Relaxed structures: ScN

In ScN, one Sc atom in 16 was replaced by Ga or Hf. All runs used one cell of 32 atoms, in which the atoms and the lattice relaxed.

Ga substituting for Sc in ScN (Fm-3m), 1 in 16, relaxed in PBE (VASP):
{"group": "Im-3m", "cell": {"a": 9.014}, "sites": [["Ga", "2a", 0, 0, 0], ["N", "8c", 0.25, 0.25, 0.25], ["N", "12d", 0, 0.25, 0.5], ["N", "12e", 0, 0, 0.2492], ["Sc", "6b", 0, 0, 0.5], ["Sc", "24h", 0, 0.2492, 0.2492]]}

Hf substituting for Sc in ScN (Fm-3m), 1 in 16, relaxed in PBE (VASP):
{"group": "Im-3m", "cell": {"a": 9.034}, "sites": [["Hf", "2a", 0, 0, 0], ["N", "8c", 0.25, 0.25, 0.25], ["N", "12d", 0, 0.25, 0.5], ["N", "12e", 0, 0, 0.2463], ["Sc", "6b", 0, 0, 0.5], ["Sc", "24h", 0, 0.251, 0.251]]}
